Relaxed structures: NiVO4

Films of NiVO4 were cut with (001) or (110) faces. Each has the bulk's composition, and bare surfaces. Indices refer to the conventional cell of the ordered crystal (C2/m). The in-plane lattice was held at the bulk's, and all atoms relaxed.

NiVO4 (C2/m), spin-polarized, relaxed in PBEsol:
{"group": "C2/m", "cell": {"a": 11.554, "b": 3.702, "c": 6.301, "beta": 107.66}, "sites": [["Ni", "4i", 0.2052, 0, 0.3153], ["O", "4i", 0.052, 0, 0.3543], ["O", "4i", 0.1338, 0.5, 0.6935], ["O", "4i", 0.1402, 0, 0.0049], ["O", "4i", 0.2384, 0.5, 0.3597], ["V", "4i", 0.1031, 0, 0.7318]]}

The (001) surface of NiVO4 (C2/m), 12.0 Å film, spin-polarized, relaxed in PBEsol:
24
Lattice="3.7019 0 0 -1.8509 5.7767 0 0 0 23.3228" pbc="T T F"
O 1.851 4.094 6.442
O 0 1.812 6.479
Ni 0 3.706 6.745
O 0 5.574 6.691
V 0 0.229 7.057
O 0 3.544 8.64
O 0 0.286 8.703
V 0 3.616 10.266
O 1.851 4.063 10.509
Ni 0 0.155 10.551
O 0 1.985 10.78
O 0 5.639 10.847
O 0 0.096 12.476
O 0 3.749 12.543
O 1.851 1.672 12.814
Ni 0 5.58 12.772
V 0 2.118 13.056
O 0 5.449 14.619
O 0 2.191 14.683
V 0 5.506 16.266
O 0 0.161 16.631
Ni 0 2.028 16.578
O 0 3.922 16.844
O 1.851 1.641 16.881

The (110) surface of NiVO4 (C2/m), 10.5 Å film, spin-polarized, relaxed in PBEsol:
36
Lattice="6.3007 0.0001 0 -1.7531 5.8072 0 0 0 22.5877" pbc="T T F"
O 3.928 1.009 6.539
O 1.523 2.154 6.818
Ni 3.332 2.651 7.012
O 5.164 3.219 7.082
O 2.487 4.231 7.31
V 0.427 3.525 7.587
V 4.252 0.073 7.944
O 0.391 5.249 7.925
O 5.85 0.379 8.278
Ni 1.302 1.048 8.45
O 3.145 1.653 8.724
O 0.608 2.71 9.13
O 2.144 5.456 9.98
O 1.438 0.744 10.348
Ni 3.268 1.308 10.567
O 5.005 1.966 10.827
O 2.491 2.92 11.05
V 0.292 2.328 11.073
O 0.303 3.977 11.538
V 2.502 4.569 11.515
O 4.09 4.931 11.761
Ni -0.474 5.589 12.021
O 3.11 0.346 12.24
O 0.65 1.441 12.607
O 2.187 4.187 13.458
O -0.35 5.244 13.864
Ni 3.246 0.041 14.138
O 4.998 0.71 14.31
V 0.296 1.016 14.644
O 2.404 1.647 14.662
V 2.367 3.371 15.001
O 0.308 2.666 15.278
O 3.932 3.678 15.506
Ni -0.537 4.246 15.576
O 1.271 4.743 15.77
O 0.619 0.08 16.048
